Monoclinic Ge7C3 from first principles

Ge7C3 was built from Si7C3 (Cm; itself made from Si by substitution) by replacing Si by Ge.

We optimised the atoms and lattice with plane-wave r2SCAN in VASP, keeping the symmetry. For comparison we relaxed it with the machine-learned potential PET-OMAD-S.

Computing times, on virtual CPUs of a shared Intel Xeon server
Method | k-points | One run
r2SCAN (VASP) | 10×10×10 | not given
r2SCAN (GPAW) | 10×10×10 | 19 min on 8 CPUs
PET-OMAD-S | n/a | under 1 s on 1 CPU
One run is the wall time to compute the 10-atom cell from scratch, at fixed geometry with those k-points, plus any analysis of its bands, orbitals and charges, which differs between methods.

In a related crystal, the density of states at E_F still moved on a denser k-mesh. The formation energy's elemental references include diamond-cubic C. The density of states is a broadened average over interpolated bands, and can be 20% or more from the value at the Fermi level itself.

data_Ge7C3
_symmetry_space_group_name_H-M 'Cm'
_symmetry_Int_Tables_number 8
_cell_length_a 11.788
_cell_length_b 3.529
_cell_length_c 8.798
_cell_angle_alpha 90
_cell_angle_beta 119.25
_cell_angle_gamma 90
loop_
_atom_site_label
_atom_site_fract_x
_atom_site_fract_y
_atom_site_fract_z
C1 0.1979 0 0.2929
C2 0.4011 0 0.8899
C3 0.4097 0 0.0713
Ge1 0.7776 0 0.4315
Ge2 0.5933 0 0.656
Ge3 0.9894 0 0.4644
Ge4 0.8189 0 0.7446
Ge5 0.2267 0 0.0801
Ge6 0.5822 0 0.9163
Ge7 0.0032 0 0.2029

Formation energy (eV/atom): r2SCAN gives 0.530, PET-OMAD-S gives 0.500
Volume per atom (Å³): r2SCAN gives 15.97, PET-OMAD-S gives 15.76
Bulk modulus (GPa): PET-OMAD-S gives 104
Density of states at E_F (states/eV per atom): r2SCAN gives 0.08

It has no band gap in r2SCAN. The tight-binding model GFN1-xTB has no result, as it relaxes the crystal to another structure.

At 0 K, PET-OMAD-S finds no imaginary vibration in a supercell of 80 atoms. In r2SCAN it is unstable against its elements.